Computed properties of Zn2PbAs3 (Cm)

Zn2PbAs3 was derived from Zn2SnAs3 (Cc) by rearranging the Zn and Sn atoms into a pattern of space group Imm2, then replacing Sn by Pb.

We optimised the atoms and lattice with plane-wave r2SCAN in VASP, keeping the symmetry. For comparison we relaxed it with PBEsol (VASP) and the machine-learned potential MACE-MPA-0.

Computing times, on virtual CPUs of a shared Intel Xeon server
Method | k-points | One run
r2SCAN (VASP) | 7×7×11 | not given
r2SCAN (GPAW) | 7×7×11 | 19 min on 8 CPUs
PBEsol (VASP) | 7×7×11 | not given
rSCAN (VASP) | 7×7×11 | not given
MVS (VASP) | 7×7×11 | not given
HSE06 (VASP) | 6×6×10 | not given
MACE-MPA-0 | n/a | under 1 s on 1 CPU
One run is the wall time to compute the 6-atom cell from scratch, at fixed geometry with those k-points, plus any analysis of its bands, orbitals and charges, which differs between methods. HSE06 (VASP) takes its exact exchange from every second k-point along each axis.

To within 0.02 Å, the relaxed crystal has the higher symmetry Imm2. In a test of crystals so near a higher symmetry, about one in twenty had stopped over 1 meV per atom short of its minimum. The density of states is a broadened average over interpolated bands, and can be 20% or more from the value at the Fermi level itself.

The crystal is monoclinic (Cm). Its primitive cell in extended XYZ format, in Å:
6
Lattice="-1.1672 -6.2253 3.3565 -1.1542 6.2178 3.375 -2.3994 0.0075 -3.395" pbc="T T T"
Zn -1.199 -5.257 3.385
Zn -1.195 -1.012 3.391
Pb -3.506 3.094 -0.062
As -2.281 0.842 -0.928
As -3.444 -0.879 2.435
As -2.575 -3.127 -0.732

Method | Formation energy (eV/atom) | Volume per atom (Å³) | Bulk modulus (GPa) | Density of states at E_F (states/eV per atom)
r2SCAN | −0.101 | 24.92 | n/a | 0.39
PBEsol | 0.029 | 24.60 | n/a | 0.39
MACE-MPA-0 | −0.026 | 25.70 | 53 | n/a

It has no band gap in r2SCAN, and the states at the Fermi level are mainly As p. It has none in HSE06 either.

At 0 K, MACE-MPA-0 finds no imaginary vibration in a supercell of 12 atoms.